Orthorhombic Nb12TaMo3 from first principles

Nb12TaMo3 was modelled from W3Mo (I4/mmm) by replacing W by Nb, then replacing 25% of the Mo by Ta in an ordered pattern.

The geometry is from r2SCAN (VASP, 450 eV cutoff) under symmetry constraints. Values from PBEsol (VASP), the machine-learned potential PET-OMAD-S and SG4 (VASP) follow a separate relaxation.

Computing times, on virtual CPUs of a shared Intel Xeon server
Method | k-points | One run
r2SCAN (VASP) | 5×6×6 | 3.2 min on 12 CPUs
PBEsol (VASP) | 5×6×6 | 3.5 min on 6 CPUs
SG4 (VASP) | 5×6×6 | 2.4 min on 8 CPUs
PET-OMAD-S | n/a | under 1 s on 1 CPU
One run is the wall time to compute the 16-atom cell from scratch, at fixed geometry with those k-points, plus any analysis of its bands, orbitals and charges, which differs between methods.

SG4 is a GGA for solids, built on the semiclassical atom's expansion to fourth order. The density of states is a broadened average over interpolated bands, and can be 20% or more from the value at the Fermi level itself.

Formation energy (eV/atom): r2SCAN gives −0.047, PBEsol gives −0.048, PET-OMAD-S gives −0.038, SG4 gives −0.046
Volume per atom (Å³): r2SCAN gives 17.45, PBEsol gives 16.98, PET-OMAD-S gives 17.06, SG4 gives 17.02
Bulk modulus (GPa): PET-OMAD-S gives 167
Density of states within 0.4 eV of E_F (states/eV per atom): r2SCAN gives 1.14, PBEsol gives 1.14, SG4 gives 1.15

It has no band gap in r2SCAN, and the states at the Fermi level are mainly Nb d.

At 0 K, PET-OMAD-S finds no imaginary vibration in a supercell of 64 atoms.

The crystal is orthorhombic (Amm2). Its primitive cell in POSCAR format:
Nb12TaMo3
1.0
-4.6267 4.6267 0
-4.6242 -4.6242 0
2.3121 2.3121 6.5259
Ta Mo Nb
1 3 12
Direct
0 0.3737 0.7474
0.5 0.8738 0.7476
0.5 0.1255 0.2511
0 0.6242 0.2484
0.7477 0.2481 0.0025
0.2523 0.7544 0.0025
0.2523 0.2481 0.0025
0.7477 0.7544 0.0025
0.7474 0.5022 0.4975
0.2526 0.9954 0.4975
0.7474 0.9954 0.4975
0.2526 0.5022 0.4975
0 0.1268 0.2535
0.5 0.6234 0.2468
0.5 0.3762 0.7523
0 0.8764 0.7528